Relaxed structures: AgGaSSe

The S and Se atoms of AgGaSSe were arranged in different patterns on the sites that they share. All patterns used one cell of 16 atoms with 8 of these sites, and the atoms and the lattice relaxed.

AgGaSSe (C2), I212121 order, relaxed in PBE (GPAW):
{"group": "C2", "cell": {"a": 8.357, "b": 10.986, "c": 5.823, "beta": 134.15}, "sites": [["Ag", "2a", 0, 0.642, 0], ["Ag", "2b", 0, 0.8582, 0.5], ["Ga", "2a", 0, 0.1272, 0], ["Ga", "2b", 0, 0.3727, 0.5], ["S", "4c", 0.2095, 0.25, 0.9596], ["Se", "4c", 0.25, 0.5, 0.5195]]}

AgGaSSe (P1), P1 order with 67% unlike pairs, relaxed in PBE (GPAW):
16
Lattice="-2.9323 -2.9916 5.4789 2.9911 2.932 5.4796 -5.9139 5.9137 -0.0638" pbc="T T T"
Ag -3.104 4.378 1.323
Se -1.309 -0.058 2.714
S -4.624 2.899 2.719
Ag -2.885 1.611 4.078
Ga -5.881 4.356 4.059
Ga 0.037 4.361 4.091
Se -4.367 -0.189 5.437
S -7.325 3.125 5.443
Se -4.363 5.729 5.405
S -1.406 3.13 5.475
Ga -2.868 -1.531 6.846
Ag -0.118 1.391 6.834
Ga -2.863 4.387 6.814
S -1.638 -0.088 8.23
Se -4.237 2.869 8.161
Ag -5.813 4.539 9.526
